Relaxed structures: Cu

Films of Cu with (0001) faces were cut to different thicknesses. Each has the bulk's composition, and bare surfaces. The in-plane lattice was held at the bulk's, and all atoms relaxed.

The (0001) surface of Cu (P63/mmc), 6.2 Å film, relaxed in PBEsol (Quantum ESPRESSO):
3
Lattice="2.5161 0 0 -1.2581 2.179 0 0 0 17.1309" pbc="T T F"
Cu 1.258 0.726 6.522
Cu 0 1.453 8.565
Cu 1.258 0.726 10.609

The (0001) surface of Cu (P63/mmc), 10.3 Å film, relaxed in PBEsol (Quantum ESPRESSO):
5
Lattice="2.5161 0 0 -1.2581 2.179 0 0 0 21.2619" pbc="T T F"
Cu 1.258 0.726 6.517
Cu 0 1.453 8.571
Cu 1.258 0.726 10.631
Cu 0 1.453 12.69
Cu 1.258 0.726 14.744
